Relaxed structures: NiFe

Films of NiFe with (110) faces were cut to different thicknesses. Each has the bulk's composition, and bare surfaces. Indices refer to the conventional cell of the ordered crystal (P4/mmm). On the cubic axes of the simpler crystal in which Fe and Ni aren't told apart, (110) is of the type {100}. The in-plane lattice was held at the bulk's, and all atoms relaxed.

The (110) surface of NiFe (P4/mmm), 3.5 Å film, spin-polarized, relaxed in PBEsol:
4
Lattice="3.5334 0 0 0 3.4902 0 0 0 14.7451" pbc="T T F"
Fe 0 1.745 6.524
Ni 1.767 0 6.571
Fe 0 0 8.221
Ni 1.767 1.745 8.174

The (110) surface of NiFe (P4/mmm), 5.2 Å film, spin-polarized, relaxed in PBEsol:
6
Lattice="3.5334 0 0 0 3.4902 0 0 0 16.4902" pbc="T T F"
Fe 0 1.745 6.517
Ni 1.767 0 6.563
Fe 0 0 8.245
Ni 1.767 1.745 8.245
Ni 1.767 0 9.927
Fe 0 1.745 9.973

The (110) surface of NiFe (P4/mmm), 7.0 Å film, spin-polarized, relaxed in PBEsol:
8
Lattice="3.5334 0 0 0 3.4902 0 0 0 18.2353" pbc="T T F"
Fe 0 1.745 6.496
Ni 1.767 0 6.558
Fe 0 0 8.23
Ni 1.767 1.745 8.241
Ni 1.767 0 9.994
Fe 0 1.745 10.006
Fe 0 0 11.739
Ni 1.767 1.745 11.678

The (110) surface of NiFe (P4/mmm), 8.7 Å film, spin-polarized, relaxed in PBEsol:
10
Lattice="3.5334 0 0 0 3.4902 0 0 0 19.9804" pbc="T T F"
Fe 0 1.745 6.504
Ni 1.767 0 6.562
Fe 0 0 8.227
Ni 1.767 1.745 8.243
Ni 1.767 0 9.99
Fe 0 1.745 9.99
Ni 1.767 1.745 11.737
Fe 0 0 11.753
Ni 1.767 0 13.418
Fe 0 1.745 13.476
